Relaxed structures: GeSi7

In GeSi7, every Si atom was replaced by Sn or Pb. Each began in the structure of GeSi7, and the atoms and the lattice relaxed within its symmetry.

GeSn7 (P-43m), relaxed in r2SCAN (VASP):
{"group": "P-43m", "cell": {"a": 6.458}, "sites": [["Ge", "1a", 0, 0, 0], ["Sn", "3c", 0, 0.5, 0.5], ["Sn", "4e", 0.2417, 0.2417, 0.2417]]}

GePb7 (P-43m), unstable to distortion according to a learned potential, relaxed in r2SCAN (VASP):
{"group": "P-43m", "cell": {"a": 6.8}, "sites": [["Ge", "1a", 0, 0, 0], ["Pb", "3c", 0, 0.5, 0.5], ["Pb", "4e", 0.2375, 0.2375, 0.2375]]}

GePb7 (P-43m), unstable to distortion according to a learned potential, relaxed in PBEsol (GPAW):
{"group": "P-43m", "cell": {"a": 6.741}, "sites": [["Ge", "1a", 0, 0, 0], ["Pb", "3c", 0, 0.5, 0.5], ["Pb", "4e", 0.2378, 0.2378, 0.2378]]}
